Computed properties of Pb4AlGa3Si4H4 (P3m1)

This crystal was built from SrAlSiH (P3m1) by replacing 75% of the Al by Ga in an ordered pattern, then replacing Sr by Pb.

PBEsol: plane-wave DFT (our DFT code), gave the structure
MACE-MPA-0: machine-learned potential, relaxed for itself
r2SCAN: meta-GGA DFT (VASP), at the PBEsol geometry

Computing times, on virtual CPUs of a shared Intel Xeon (Granite Rapids) server
Method | k-points | One run
PBEsol (our DFT code) | 7×5×5 | 39 s on 1 CPU
r2SCAN (VASP) | 7×5×5 | not given
HSE06 (our DFT code) | 4×3×3 | 5.1 min on 2 CPUs
MACE-MPA-0 | n/a | under 1 s on 1 CPU
One run is the wall time to compute the 16-atom cell from scratch, at fixed geometry with those k-points, plus any analysis of its bands, orbitals and charges, which differs between methods.

The density of states is a broadened average over interpolated bands, and can be 20% or more from the value at the Fermi level itself.

data_Pb4AlGa3Si4H4
_symmetry_space_group_name_H-M 'P3m1'
_symmetry_Int_Tables_number 156
_cell_length_a 8.271
_cell_length_b 8.271
_cell_length_c 4.828
_cell_angle_alpha 90
_cell_angle_beta 90
_cell_angle_gamma 120
loop_
_atom_site_label
_atom_site_fract_x
_atom_site_fract_y
_atom_site_fract_z
H1 0.3333 0.6667 0.0896
H2 0.3331 0.1665 0.0965
Al1 0.3333 0.6667 0.4501
Ga1 0.3342 0.1671 0.4535
Si1 0.1661 0.3322 0.5886
Si2 0.6667 0.3333 0.5897
Pb1 0.0014 0.5007 0.9878
Pb2 0 0 0.9834

At 0 K, PBEsol finds it unstable, with imaginary vibration at the zone centre (down to 33i cm⁻¹). In PBEsol it is unstable against its elements.

Property | Method and value
Formation energy (eV/atom) | PBEsol gives 0.230, MACE-MPA-0 gives 0.201
Volume per atom (Å³) | PBEsol gives 17.88, MACE-MPA-0 gives 19.65
Bulk modulus (GPa) | MACE-MPA-0 gives 43
Density of states within 0.4 eV of E_F (states/eV per atom) | PBEsol gives 0.19, r2SCAN gives 0.13
Highest phonon at Γ (cm⁻¹) | PBEsol gives 1214, MACE-MPA-0 gives 1245

It has no band gap in PBEsol. r2SCAN in our DFT code has no result, as it relaxes the crystal to another structure.